Relaxed structures: ScAgTiS4

In ScAgTiS4, a fraction x of the S atoms was replaced by Se. Every composition used one cell of 14 atoms with 8 of these sites, and the atoms and the lattice relaxed.

ScAgTiS4 (Imma), relaxed in r2SCAN (VASP):
{"group": "Imma", "cell": {"a": 7.277, "b": 7.55, "c": 10.52}, "sites": [["Ag", "4e", 0, 0.25, 0.6303], ["S", "8h", 0, 0.0293, 0.2459], ["S", "8i", 0.2373, 0.25, 0.0193], ["Sc", "4a", 0, 0, 0], ["Ti", "4c", 0.25, 0.25, 0.25]]}

ScAgTiS4 (Imma), relaxed in PBEsol (VASP):
{"group": "Imma", "cell": {"a": 7.176, "b": 7.471, "c": 10.391}, "sites": [["Ag", "4e", 0, 0.25, 0.6311], ["S", "8h", 0, 0.028, 0.2467], ["S", "8i", 0.2388, 0.25, 0.0183], ["Sc", "4a", 0, 0, 0], ["Ti", "4c", 0.25, 0.25, 0.25]]}

ScAgTiSeS3 (C2/m), relaxed in PBEsol (VASP):
{"group": "C2/m", "cell": {"a": 12.653, "b": 7.59, "c": 7.235, "beta": 124.27}, "sites": [["Ag", "4i", 0.1027, 0, 0.384], ["S", "4i", 0.2309, 0.5, 0.215], ["S", "8j", 0.0051, 0.2826, 0.7543], ["Sc", "4e", 0.25, 0.25, 0], ["Se", "4i", 0.2416, 0.5, 0.7374], ["Ti", "2b", 0, 0.5, 0], ["Ti", "2d", 0, 0.5, 0.5]]}

Sc2Ag2Ti2Se5S3 (Cm), relaxed in PBEsol (VASP):
{"group": "Cm", "cell": {"a": 13.089, "b": 7.347, "c": 7.754, "beta": 125.8}, "sites": [["Ag", "2a", 0.1602, 0.5, 0.9153], ["Ag", "2a", 0.3484, 0, 0.0747], ["S", "2a", 0.2399, 0, 0.6974], ["S", "2a", 0.2536, 0.5, 0.7195], ["S", "2a", 0.2571, 0.5, 0.2958], ["Sc", "2a", 0.4934, 0.5, 0.9975], ["Sc", "2a", 0.4997, 0.5, 0.5045], ["Se", "2a", 0.2464, 0, 0.2705], ["Se", "4b", 0.0114, 0.246, 0.2656], ["Se", "4b", 0.489, 0.2516, 0.7437], ["Ti", "4b", 0.2502, 0.2546, 0.5031]]}

Sc2Ag2Ti2Se7S (Cm), relaxed in PBEsol (VASP):
{"group": "Cm", "cell": {"a": 13.296, "b": 7.471, "c": 7.799, "beta": 125.51}, "sites": [["Ag", "2a", 0.1418, 0.5, 0.4151], ["Ag", "2a", 0.3654, 0, 0.6097], ["S", "2a", 0.2573, 0.5, 0.796], ["Sc", "2a", 0.4943, 0.5, 0.9914], ["Sc", "2a", 0.4994, 0.5, 0.4948], ["Se", "2a", 0.2432, 0, 0.2137], ["Se", "2a", 0.2463, 0, 0.7709], ["Se", "2a", 0.2504, 0.5, 0.2284], ["Se", "4b", 0.0158, 0.2403, 0.7619], ["Se", "4b", 0.4848, 0.256, 0.2313], ["Ti", "4b", 0.2504, 0.2551, 0.9969]]}
